Relaxed structures: MgZn3O4

Films of MgZn3O4 were cut with (001) or (100) faces. Each has the bulk's composition, and bare surfaces. Indices refer to the conventional cell of the ordered crystal (C2/m). On the tetragonal axes of the simpler crystal in which Mg and Zn aren't told apart, (001) is of the type {100} and (100) is of the type {100}. The in-plane lattice was held at the bulk's, and all atoms relaxed.

MgZn3O4 (C2/m), relaxed in HSE06 (VASP):
{"group": "C2/m", "cell": {"a": 11.098, "b": 6.515, "c": 5.545, "beta": 90.05}, "sites": [["Mg", "4i", 0.0903, 0.5, 0.3222], ["O", "4i", 0.0892, 0.5, 0.6815], ["O", "4i", 0.0916, 0, 0.6826], ["O", "8j", 0.1585, 0.2518, 0.1842], ["Zn", "4i", 0.0908, 0, 0.3172], ["Zn", "8j", 0.1596, 0.2513, 0.8203]]}

The (001) surface of MgZn3O4 (C2/m), 11.1 Å film, relaxed in HSE06 (VASP):
32
Lattice="6.4341 -0.0084 0 -3.1276 5.6228 0 0 0 22.0601" pbc="T T F"
O 2.335 0.536 6.634
O 3.97 3.312 6.634
Zn -0.877 2.411 6.865
Zn 0.773 5.212 6.865
Mg 2.46 2.332 7.243
Zn -2.296 5.133 7.173
O 5.534 0.522 7.256
O 0.751 3.339 7.3
Zn 5.597 0.484 9.347
O 2.482 2.319 9.29
Mg 0.8 3.309 9.321
O -2.272 5.119 9.301
Zn 2.348 0.517 10.008
O -0.706 2.316 10.007
Zn 3.993 3.31 10.008
O 0.939 5.109 10.007
O 2.325 0.531 12.054
Zn -0.729 2.329 12.052
O 3.97 3.324 12.054
Zn 0.916 5.123 12.052
Mg 2.463 2.33 12.739
Zn -2.334 5.155 12.713
O 5.536 0.521 12.759
O 0.781 3.321 12.77
O 2.512 2.301 14.76
Mg 0.804 3.308 14.817
O -2.27 5.118 14.804
Zn 5.56 0.507 14.887
Zn 2.491 0.428 15.195
Zn 4.14 3.229 15.195
O -0.706 2.327 15.426
O 0.929 5.103 15.426

The (001) surface of MgZn3O4 (C2/m), 11.1 Å film, relaxed in PBEsol (VASP):
32
Lattice="6.4087 0 0 -3.108 5.6046 0 0 0 22.0601" pbc="T T F"
O 2.315 0.539 6.603
O 3.951 3.319 6.603
Zn -0.886 2.412 6.911
Zn 0.762 5.209 6.911
Mg 2.45 2.331 7.236
Zn -2.276 5.115 7.166
O 5.512 0.528 7.277
O 0.742 3.337 7.323
O 2.491 2.307 9.283
Mg 0.804 3.301 9.343
O -2.238 5.093 9.28
Zn 5.587 0.484 9.357
Zn 2.346 0.515 9.997
O -0.698 2.294 10.029
Zn 3.988 3.304 9.997
O 0.956 5.102 10.029
O 2.302 0.528 12.031
O 3.956 3.335 12.031
Zn -0.73 2.326 12.063
Zn 0.912 5.115 12.063
Mg 2.454 2.329 12.717
Zn -2.329 5.146 12.703
O 5.496 0.537 12.78
O 0.767 3.323 12.777
O 2.516 2.293 14.737
Mg 0.808 3.299 14.824
O -2.254 5.102 14.783
Zn 5.534 0.515 14.894
Zn 2.496 0.421 15.15
Zn 4.143 3.218 15.15
O -0.694 2.311 15.457
O 0.943 5.091 15.457

The (001) surface of MgZn3O4 (C2/m), 11.1 Å film, relaxed in r2SCAN (VASP):
32
Lattice="6.4045 0.0066 0 -3.1002 5.6041 0 0 0 22.0601" pbc="T T F"
O 2.312 0.547 6.63
O 3.948 3.324 6.63
Zn -0.878 2.407 6.903
Zn 0.773 5.211 6.903
Mg 2.446 2.338 7.241
Zn -2.272 5.117 7.185
O 5.505 0.536 7.287
O 0.744 3.34 7.325
O 2.49 2.312 9.281
Mg 0.809 3.302 9.336
O -2.236 5.095 9.297
Zn 5.578 0.493 9.369
Zn 2.346 0.519 9.996
O -0.688 2.302 10.024
Zn 3.988 3.307 9.996
O 0.957 5.096 10.024
O 2.304 0.54 12.036
O 3.949 3.334 12.036
Zn -0.726 2.328 12.064
Zn 0.916 5.117 12.064
Mg 2.452 2.334 12.724
Zn -2.317 5.143 12.691
O 5.498 0.541 12.763
O 0.772 3.324 12.779
O 2.518 2.296 14.736
Mg 0.815 3.298 14.819
O -2.243 5.1 14.773
Zn 5.534 0.519 14.875
Zn 2.488 0.425 15.157
Zn 4.139 3.229 15.157
O -0.686 2.312 15.43
O 0.949 5.089 15.43

The (100) surface of MgZn3O4 (C2/m), 11.0 Å film, relaxed in HSE06 (VASP):
32
Lattice="5.5455 0 0 0 6.5157 0 0 0 22.0387" pbc="T T F"
O 1.049 1.61 6.617
O 1.049 4.906 6.617
Zn 4.766 1.63 6.856
Zn 4.766 4.886 6.856
Mg 1.856 0 7.225
Zn 1.817 3.258 7.158
O 3.828 3.258 7.239
O 3.838 0 7.297
O 1.809 0 9.266
Mg 3.761 0 9.321
O 1.802 3.258 9.297
Zn 3.766 3.258 9.324
Zn 1.025 1.623 9.996
O 4.566 1.621 9.997
Zn 1.025 4.893 9.996
O 4.566 4.895 9.997
O 1.054 1.637 12.042
Zn 4.595 1.635 12.042
O 1.054 4.878 12.042
Zn 4.595 4.88 12.042
Zn 1.854 0 12.715
O 3.818 0 12.742
Mg 1.859 3.258 12.718
O 3.811 3.258 12.773
O 1.782 3.258 14.742
O 1.792 0 14.799
Mg 3.764 3.258 14.814
Zn 3.803 0 14.88
Zn 0.854 1.628 15.183
Zn 0.854 4.887 15.183
O 4.571 1.648 15.422
O 4.571 4.867 15.422

The (100) surface of MgZn3O4 (C2/m), 11.0 Å film, relaxed in PBEsol (VASP):
32
Lattice="5.5263 0 0 0 6.5043 0 0 0 22.0387" pbc="T T F"
O 1.046 1.615 6.601
O 1.046 4.889 6.601
Zn 4.758 1.632 6.909
Zn 4.758 4.873 6.909
Mg 1.846 0 7.218
Zn 1.798 3.252 7.174
O 3.83 0 7.321
O 3.803 3.252 7.266
O 1.781 0 9.257
Mg 3.739 0 9.346
O 1.783 3.252 9.295
Zn 3.746 3.252 9.34
Zn 1.012 1.618 9.986
O 4.543 1.627 10.017
Zn 1.012 4.887 9.986
O 4.543 4.878 10.017
O 1.058 1.626 12.022
O 1.058 4.879 12.022
Zn 4.589 1.634 12.053
Zn 4.589 4.87 12.053
Zn 1.855 0 12.698
O 3.818 0 12.744
Mg 1.862 3.252 12.692
O 3.82 3.252 12.781
O 1.771 3.252 14.718
O 1.798 0 14.773
Mg 3.754 3.252 14.821
Zn 3.803 0 14.865
Zn 0.843 1.62 15.13
Zn 0.843 4.884 15.13
O 4.555 1.637 15.437
O 4.555 4.867 15.437

The (100) surface of MgZn3O4 (C2/m), 11.0 Å film, relaxed in r2SCAN (VASP):
32
Lattice="5.5195 0 0 0 6.5114 0 0 0 22.0387" pbc="T T F"
O 1.049 1.611 6.622
O 1.049 4.9 6.622
Zn 4.746 1.633 6.898
Zn 4.746 4.879 6.898
Mg 1.849 0 7.226
Zn 1.799 3.256 7.181
O 3.825 0 7.325
O 3.805 3.256 7.272
O 1.782 0 9.26
Mg 3.731 0 9.343
O 1.776 3.256 9.3
Zn 3.738 3.256 9.35
Zn 1.004 1.618 9.981
O 4.53 1.621 10.016
Zn 1.004 4.893 9.981
O 4.53 4.89 10.016
O 1.065 1.634 12.023
O 1.065 4.877 12.023
Zn 4.59 1.638 12.058
Zn 4.59 4.874 12.058
Zn 1.856 0 12.689
O 3.818 0 12.739
Mg 1.863 3.256 12.696
O 3.812 3.256 12.779
O 1.769 3.256 14.714
O 1.789 0 14.766
Mg 3.745 3.256 14.812
Zn 3.795 0 14.858
Zn 0.848 1.623 15.141
Zn 0.848 4.888 15.141
O 4.545 1.644 15.416
O 4.545 4.867 15.416
